Relaxed structures: In3Ga3P2As4

One point defect at a time was put into In3Ga3P2As4: Ga vacancy (site 2 of 3); P-on-Ga antisite (site 3 of 3); In vacancy (next to 1 As and 3 P). The perfect cell has 48 atoms. Its lattice was held, and the atoms relaxed.

In3Ga3P2As4 (P3m1), relaxed in r2SCAN+D3(BJ)-ATM:
{"group": "P3m1", "cell": {"a": 4.086, "c": 20.263}, "sites": [["As", "1a", 0, 0, 0.3691], ["As", "1a", 0, 0, 0.7084], ["As", "1b", "1/3", "2/3", 0.549], ["As", "1b", "1/3", "2/3", 0.8689], ["Ga", "1a", 0, 0, 0.8299], ["Ga", "1b", "1/3", "2/3", 0.33], ["Ga", "1b", "1/3", "2/3", 0.6696], ["In", "1a", 0, 0, 0.1691], ["In", "1a", 0, 0, 0.4989], ["In", "1b", "1/3", "2/3", 0.9991], ["P", "1a", 0, 0, 0.0435], ["P", "1b", "1/3", "2/3", 0.2135]]}

A neutral Ga vacancy (site 2 of 3) in In3Ga3P2As4 (P3m1), 48-atom cell, spin-polarized, relaxed in r2SCAN:
{"group": "P3m1", "cell": {"a": 8.205, "c": 20.334}, "sites": [["As", "1a", 0, 0, 0.1334], ["As", "1a", 0, 0, 0.4308], ["As", "1c", "2/3", "1/3", 0.293], ["As", "1c", "2/3", "1/3", 0.6298], ["As", "3d", 0.0051, 0.5025, 0.4522], ["As", "3d", 0.1658, 0.3316, 0.6302], ["As", "3d", 0.1666, 0.3333, 0.2931], ["As", "3d", 0.5004, 0.0009, 0.1316], ["Ga", "1a", 0, 0, 0.6713], ["Ga", "1c", "2/3", "1/3", 0.1713], ["Ga", "3d", 0, 0.5, 0.6692], ["Ga", "3d", 0.0018, 0.5009, 0.3311], ["Ga", "3d", 0.1682, 0.3365, 0.1729], ["In", "1a", 0, 0, 0.0029], ["In", "1c", "2/3", "1/3", 0.4993], ["In", "1c", "2/3", "1/3", 0.8303], ["In", "3d", 0.1556, 0.3113, 0.4997], ["In", "3d", 0.1669, 0.3338, 0.8314], ["In", "3d", 0.5003, 0.0007, 0.0013], ["P", "1a", 0, 0, 0.7876], ["P", "1c", "2/3", "1/3", 0.9561], ["P", "3d", 0.0006, 0.5003, 0.7862], ["P", "3d", 0.1665, 0.3329, 0.9572]]}

A neutral Ga vacancy (site 2 of 3) in In3Ga3P2As4 (P3m1), 48-atom cell, spin-polarized, relaxed in PBEsol:
{"group": "P3m1", "cell": {"a": 8.181, "c": 20.276}, "sites": [["As", "1a", 0, 0, 0.1329], ["As", "1a", 0, 0, 0.425], ["As", "1c", "2/3", "1/3", 0.2937], ["As", "1c", "2/3", "1/3", 0.6291], ["As", "3d", 0.0002, 0.5001, 0.1329], ["As", "3d", 0.0057, 0.5028, 0.4513], ["As", "3d", 0.1595, 0.319, 0.2957], ["As", "3d", 0.1653, 0.3306, 0.6294], ["Ga", "1a", 0, 0, 0.6715], ["Ga", "1c", "2/3", "1/3", 0.172], ["Ga", "3d", 0.0056, 0.5028, 0.3292], ["Ga", "3d", 0.167, 0.3341, 0.1745], ["Ga", "3d", 0.5, 0.0001, 0.6686], ["In", "1a", 0, 0, 0.0025], ["In", "1c", "2/3", "1/3", 0.4984], ["In", "1c", "2/3", "1/3", 0.8306], ["In", "3d", 0.1542, 0.3084, 0.4985], ["In", "3d", 0.1672, 0.3343, 0.8317], ["In", "3d", 0.5002, 0.0005, 0.0023], ["P", "1a", 0, 0, 0.7881], ["P", "1c", "2/3", "1/3", 0.9567], ["P", "3d", 0.0005, 0.5003, 0.786], ["P", "3d", 0.1668, 0.3336, 0.9575]]}

A neutral Ga vacancy (site 2 of 3) in In3Ga3P2As4 (P3m1), 48-atom cell, spin-polarized, relaxed in r2SCAN+D3(BJ)-ATM:
{"group": "P3m1", "cell": {"a": 8.173, "c": 20.263}, "sites": [["As", "1a", 0, 0, 0.1332], ["As", "1a", 0, 0, 0.4296], ["As", "1c", "2/3", "1/3", 0.2932], ["As", "1c", "2/3", "1/3", 0.6297], ["As", "3d", 0.0048, 0.5024, 0.4517], ["As", "3d", 0.1643, 0.3286, 0.2942], ["As", "3d", 0.1656, 0.3312, 0.6297], ["As", "3d", 0.5002, 0.0003, 0.1323], ["Ga", "1a", 0, 0, 0.6712], ["Ga", "1c", "2/3", "1/3", 0.1716], ["Ga", "3d", 0.0001, 0.5, 0.6689], ["Ga", "3d", 0.0031, 0.5016, 0.3304], ["Ga", "3d", 0.1675, 0.3351, 0.1735], ["In", "1a", 0, 0, 0.0028], ["In", "1c", "2/3", "1/3", 0.4993], ["In", "1c", "2/3", "1/3", 0.8304], ["In", "3d", 0.1558, 0.3117, 0.4991], ["In", "3d", 0.167, 0.334, 0.8315], ["In", "3d", 0.5003, 0.0006, 0.0019], ["P", "1a", 0, 0, 0.7875], ["P", "1c", "2/3", "1/3", 0.9563], ["P", "3d", 0.0006, 0.5003, 0.7859], ["P", "3d", 0.1666, 0.3332, 0.9572]]}

A neutral P-on-Ga antisite (site 3 of 3) in In3Ga3P2As4 (P3m1), 48-atom cell, relaxed in r2SCAN:
{"group": "P3m1", "cell": {"a": 8.205, "c": 20.334}, "sites": [["As", "1a", 0, 0, 0.1318], ["As", "1a", 0, 0, 0.4521], ["As", "1c", "2/3", "1/3", 0.2914], ["As", "1c", "2/3", "1/3", 0.6305], ["As", "3d", 0.0006, 0.5003, 0.4513], ["As", "3d", 0.0008, 0.5004, 0.1309], ["As", "3d", 0.1666, 0.3333, 0.292], ["As", "3d", 0.1708, 0.3415, 0.633], ["Ga", "1a", 0, 0, 0.3303], ["Ga", "1c", "2/3", "1/3", 0.1693], ["Ga", "3d", 0.1668, 0.3337, 0.1701], ["Ga", "3d", 0.5001, 0.0001, 0.33], ["Ga", "3d", 0.5019, 0.0038, 0.6718], ["In", "1a", 0, 0, 0.002], ["In", "1c", "2/3", "1/3", 0.5002], ["In", "1c", "2/3", "1/3", 0.8337], ["In", "3d", 0.002, 0.501, 0.0006], ["In", "3d", 0.1667, 0.3334, 0.8291], ["In", "3d", 0.1668, 0.3337, 0.5016], ["P", "1a", 0, 0, 0.6681], ["P", "1a", 0, 0, 0.7787], ["P", "1c", "2/3", "1/3", 0.9582], ["P", "3d", 0.1654, 0.3309, 0.9549], ["P", "3d", 0.5014, 0.0028, 0.7874]]}

A neutral P-on-Ga antisite (site 3 of 3) in In3Ga3P2As4 (P3m1), 48-atom cell, relaxed in PBEsol:
{"group": "P3m1", "cell": {"a": 8.181, "c": 20.276}, "sites": [["As", "1a", 0, 0, 0.1318], ["As", "1a", 0, 0, 0.4519], ["As", "1c", "2/3", "1/3", 0.2913], ["As", "1c", "2/3", "1/3", 0.6303], ["As", "3d", 0.0009, 0.5005, 0.4514], ["As", "3d", 0.001, 0.5005, 0.1307], ["As", "3d", 0.1667, 0.3333, 0.2919], ["As", "3d", 0.1701, 0.3403, 0.6333], ["Ga", "1a", 0, 0, 0.3298], ["Ga", "1c", "2/3", "1/3", 0.1688], ["Ga", "3d", 0.1669, 0.3338, 0.1698], ["Ga", "3d", 0.5001, 0.0001, 0.3297], ["Ga", "3d", 0.5022, 0.0043, 0.6721], ["In", "1a", 0, 0, 0.0021], ["In", "1c", "2/3", "1/3", 0.5001], ["In", "1c", "2/3", "1/3", 0.8342], ["In", "3d", 0.0024, 0.5012, 0.0004], ["In", "3d", 0.1664, 0.3328, 0.8292], ["In", "3d", 0.1667, 0.3333, 0.5019], ["P", "1a", 0, 0, 0.6677], ["P", "1a", 0, 0, 0.7786], ["P", "1c", "2/3", "1/3", 0.9585], ["P", "3d", 0.1653, 0.3305, 0.9548], ["P", "3d", 0.5015, 0.0029, 0.7878]]}

A neutral P-on-Ga antisite (site 3 of 3) in In3Ga3P2As4 (P3m1), 48-atom cell, relaxed in r2SCAN+D3(BJ)-ATM:
{"group": "P3m1", "cell": {"a": 8.173, "c": 20.263}, "sites": [["As", "1a", 0, 0, 0.1317], ["As", "1a", 0, 0, 0.4521], ["As", "1c", "2/3", "1/3", 0.2914], ["As", "1c", "2/3", "1/3", 0.6304], ["As", "3d", 0.0008, 0.5004, 0.4514], ["As", "3d", 0.0008, 0.5004, 0.1309], ["As", "3d", 0.1666, 0.3332, 0.2919], ["As", "3d", 0.1704, 0.3408, 0.6331], ["Ga", "1a", 0, 0, 0.3305], ["Ga", "1c", "2/3", "1/3", 0.1693], ["Ga", "3d", 0.1668, 0.3337, 0.1701], ["Ga", "3d", 0.5001, 0.0001, 0.3302], ["Ga", "3d", 0.502, 0.0039, 0.6716], ["In", "1a", 0, 0, 0.002], ["In", "1c", "2/3", "1/3", 0.5004], ["In", "1c", "2/3", "1/3", 0.8337], ["In", "3d", 0.0022, 0.5011, 0.0005], ["In", "3d", 0.1666, 0.3331, 0.829], ["In", "3d", 0.1668, 0.3336, 0.502], ["P", "1a", 0, 0, 0.6679], ["P", "1a", 0, 0, 0.7785], ["P", "1c", "2/3", "1/3", 0.9582], ["P", "3d", 0.1654, 0.3308, 0.9547], ["P", "3d", 0.5015, 0.0029, 0.7872]]}

A neutral In vacancy (next to 1 As and 3 P) in In3Ga3P2As4 (P3m1), 48-atom cell, spin-polarized, relaxed in r2SCAN:
{"group": "P3m1", "cell": {"a": 8.205, "c": 20.334}, "sites": [["As", "1a", 0, 0, 0.2899], ["As", "1a", 0, 0, 0.6318], ["As", "1b", "1/3", "2/3", 0.1326], ["As", "1b", "1/3", "2/3", 0.4506], ["As", "3d", 0.0006, 0.5003, 0.29], ["As", "3d", 0.333, 0.1665, 0.1281], ["As", "3d", 0.3332, 0.1666, 0.4503], ["As", "3d", 0.5002, 0.0003, 0.6316], ["Ga", "1a", 0, 0, 0.1676], ["Ga", "1b", "1/3", "2/3", 0.3295], ["Ga", "1b", "1/3", "2/3", 0.6714], ["Ga", "3d", 0.333, 0.1665, 0.3291], ["Ga", "3d", 0.3335, 0.1667, 0.6721], ["Ga", "3d", 0.5016, 0.0032, 0.1671], ["In", "1a", 0, 0, 0.5018], ["In", "1a", 0, 0, 0.8319], ["In", "3d", 0.0017, 0.5009, 0.8359], ["In", "3d", 0.3409, 0.1704, 0.9964], ["In", "3d", 0.5002, 0.0004, 0.5019], ["P", "1a", 0, 0, 0.957], ["P", "1b", "1/3", "2/3", 0.7869], ["P", "3d", 0.0269, 0.5134, 0.9601], ["P", "3d", 0.3352, 0.1676, 0.7883]]}

A neutral In vacancy (next to 1 As and 3 P) in In3Ga3P2As4 (P3m1), 48-atom cell, spin-polarized, relaxed in PBEsol (doubtful):
{"group": "P3m1", "cell": {"a": 8.181, "c": 20.276}, "sites": [["As", "1a", 0, 0, 0.117], ["As", "1a", 0, 0, 0.451], ["As", "1c", "2/3", "1/3", 0.2886], ["As", "1c", "2/3", "1/3", 0.6327], ["As", "3d", 0.002, 0.501, 0.1287], ["As", "3d", 0.1659, 0.3317, 0.2889], ["As", "3d", 0.1669, 0.3339, 0.6325], ["As", "3d", 0.5, 0, 0.4499], ["Ga", "1a", 0, 0, 0.3293], ["Ga", "1a", 0, 0, 0.6722], ["Ga", "1c", "2/3", "1/3", 0.165], ["Ga", "3d", 0.0002, 0.5001, 0.6733], ["Ga", "3d", 0.1616, 0.3232, 0.165], ["Ga", "3d", 0.5001, 0.0001, 0.3277], ["In", "1c", "2/3", "1/3", 0.5024], ["In", "1c", "2/3", "1/3", 0.8333], ["In", "3d", 0.0095, 0.5047, 0.997], ["In", "3d", 0.1655, 0.3309, 0.8378], ["In", "3d", 0.1671, 0.3343, 0.5026], ["P", "1a", 0, 0, 0.788], ["P", "1c", "2/3", "1/3", 0.9582], ["P", "3d", 0.0025, 0.5012, 0.7899], ["P", "3d", 0.1493, 0.2985, 0.9621]]}

A neutral In vacancy (next to 1 As and 3 P) in In3Ga3P2As4 (P3m1), 48-atom cell, spin-polarized, relaxed in r2SCAN+D3(BJ)-ATM:
{"group": "P3m1", "cell": {"a": 8.173, "c": 20.263}, "sites": [["As", "1a", 0, 0, 0.2896], ["As", "1a", 0, 0, 0.6321], ["As", "1b", "1/3", "2/3", 0.1309], ["As", "1b", "1/3", "2/3", 0.4504], ["As", "3d", 0.0008, 0.5004, 0.2897], ["As", "3d", 0.3331, 0.1665, 0.128], ["As", "3d", 0.3332, 0.1666, 0.45], ["As", "3d", 0.5002, 0.0004, 0.6317], ["Ga", "1a", 0, 0, 0.1672], ["Ga", "1b", "1/3", "2/3", 0.3293], ["Ga", "1b", "1/3", "2/3", 0.6714], ["Ga", "3d", 0.3329, 0.1665, 0.3287], ["Ga", "3d", 0.3337, 0.1668, 0.6724], ["Ga", "3d", 0.5012, 0.0025, 0.1666], ["In", "1a", 0, 0, 0.5021], ["In", "1a", 0, 0, 0.8321], ["In", "3d", 0.0024, 0.5012, 0.8366], ["In", "3d", 0.3416, 0.1708, 0.9962], ["In", "3d", 0.5003, 0.0005, 0.502], ["P", "1a", 0, 0, 0.9571], ["P", "1b", "1/3", "2/3", 0.7869], ["P", "3d", 0.0304, 0.5152, 0.9609], ["P", "3d", 0.3357, 0.1679, 0.7886]]}
